Crystal record: Zr4CuGaC2 (P-6m2)

Zr4CuGaC2 was modelled from Ti4CuGaC2 (P-6m2) by replacing Ti by Zr.

Method
Structure relaxed by r2SCAN in our DFT code. Also run on that structure: the hybrid HSE06 (our DFT code). Relaxed separately: PBEsol (our DFT code) and the machine-learned potential SevenNet-0.

Computing times, on virtual CPUs of a shared AMD EPYC server
Method | k-points | One run
r2SCAN (our DFT code) | 15×15×3 | 79 s on 1 CPU
r2SCAN (GPAW) | 15×15×3 | not given
PBEsol (our DFT code) | 15×15×3 | 44 s on 1 CPU
rMS-RPBEl (VASP) | 15×15×3 | not given
HSE06 (our DFT code) | 12×12×3 | 59 s on 8 CPUs
HSE12 (our DFT code) | 12×12×3 | 68 s on 8 CPUs
SevenNet-0 | n/a | under 1 s on 1 CPU
One run is the wall time to compute the 8-atom cell from scratch, at fixed geometry with those k-points, plus any analysis of its bands, orbitals and charges, which differs between methods.

The formation energy's elemental references include diamond-cubic C. HSE06 tends to make a metal's bands too wide and its moments too large, so a GGA is often nearer to measurement. The density of states is a broadened average over interpolated bands, and can be 20% or more from the value at the Fermi level itself.

Structure
The crystal is hexagonal (P-6m2). Its primitive cell in POSCAR format:
Zr4CuGaC2
1.0
3.3296 0 0
-1.6648 2.8835 0
0 0 13.7044
C Zr Cu Ga
2 4 1 1
Direct
0.6667 0.3333 0.2441
0.6667 0.3333 0.7559
0 0 0.3353
0 0 0.6647
0.3333 0.6667 0.1474
0.3333 0.6667 0.8526
0 0 0
0.3333 0.6667 0.5

Stability
At 0 K, PBEsol finds an imaginary vibration in a supercell of 400 atoms, which may only come from too few k-points.

Properties
Property | r2SCAN | HSE06 | PBEsol | SevenNet-0
Formation energy (eV/atom) | −0.673 | n/a | −0.615 | −0.638
Volume per atom (Å³) | 16.45 | n/a | 16.03 | 16.87
Bulk modulus (GPa) | n/a | n/a | 140 | 125
Density of states at E_F (states/eV per atom) | 0.51 | 0.41 | 0.57 | n/a
Highest phonon at Γ (cm⁻¹) | n/a | n/a | 554 | 494

It has no band gap in r2SCAN, and the states at the Fermi level are mainly Zr d. It has none in HSE06 or HSE12 either.